Crystal record: Fe9Rh3B4 (Pm)

The starting structure is Materials Project mp-1225075.

Method
VASP relaxed the atoms and the lattice in PBE, with PBE PAW potentials (B, Fe_pv, Rh_pv), a 520 eV cutoff, Gaussian smearing of 0.1 eV and 6×4×5 k-points along the computed cell's own vectors. The spins are collinear and spin–orbit coupling is left out, so no moment has an orbital part. An atom's moment is the part within a sphere round it, so the atoms' moments needn't add up to the cell's. In a test, such moments on V to Ni lay typically 0.2 to 0.4 μB from measured ordered moments. In a test, a search of spin orders like the one below ended with antiparallel spins for three in four known antiferromagnets, and with parallel ones for seven in eight ferromagnets.

Computing times, on virtual CPUs of a shared Intel Xeon server
Method | k-points | Work | Runs | Total CPU time
PBE (VASP) | 6×4×5 | 1 cell of 16 atoms, relaxed | 5 | 13 h
A total includes any relaxation, mostly from another method's geometry, and further runs for band edges, spin states, other properties or references, whose cells and meshes can differ.

The PBE formation energy is against the pure elements, each relaxed by the same method, and has no fitted corrections. In a test on known compounds, such values lay typically 0.05 eV per atom from measured enthalpies, and over 0.18 in one case of ten. It doesn't show whether the crystal is stable against other compounds.

Structure
The crystal is monoclinic (Pm). Its 16-atom cell in JSON:
{"lattice_angstrom": [[4.4672, 0.0, 0.007], [0.0, 6.8627, 0.0], [-0.0134, 0.0, 5.454]], "species": ["B", "B", "B", "B", "Fe", "Fe", "Fe", "Fe", "Fe", "Fe", "Fe", "Fe", "Fe", "Rh", "Rh", "Rh"], "fractional": [[0.9174, 0.5, 0.1186], [0.5732, 0.5, 0.6209], [0.0831, 0.0, 0.8827], [0.4191, 0.0, 0.3792], [0.6463, 0.3141, 0.3271], [0.8608, 0.689, 0.8188], [0.3583, 0.8068, 0.674], [0.1434, 0.1942, 0.1784], [0.3583, 0.1932, 0.674], [0.1434, 0.8058, 0.1784], [0.6463, 0.6859, 0.3271], [0.8608, 0.311, 0.8188], [0.1189, 0.5, 0.4754], [0.3685, 0.5, 0.973], [0.8731, 0.0, 0.5262], [0.6293, 0.0, 0.0276]]}

Spin moments in μB, in the same order of atoms:
PBE: −0.14 −0.14 −0.12 −0.12 2.18 2.21 2.26 2.23 2.26 2.23 2.18 2.21 2.50 0.45 0.45 0.45

Results
Net spin moment of the 16-atom cell: PBE gives 20.78 μB
Formation energy: PBE gives −0.218 eV/atom
Volume: PBE gives 10.45 Å³ per atom

In PBE the state given has parallel spins, and no gap or one of under 0.1 eV. Its spins started with sizes of 3 μB on Fe. The crystal was first relaxed from a start with parallel spins, and two other patterns of signs were then tried at that geometry. The first state is the one given. The nearest other had antiparallel spins that don't cancel, with a net moment of 2.39 μB for this cell, and lay 159 meV per atom of Fe above it. An order that wasn't tried may lie lower. The relaxation kept the symmetry of the atoms and their starting spins. Any distortions of under 0.02 Å were then averaged out.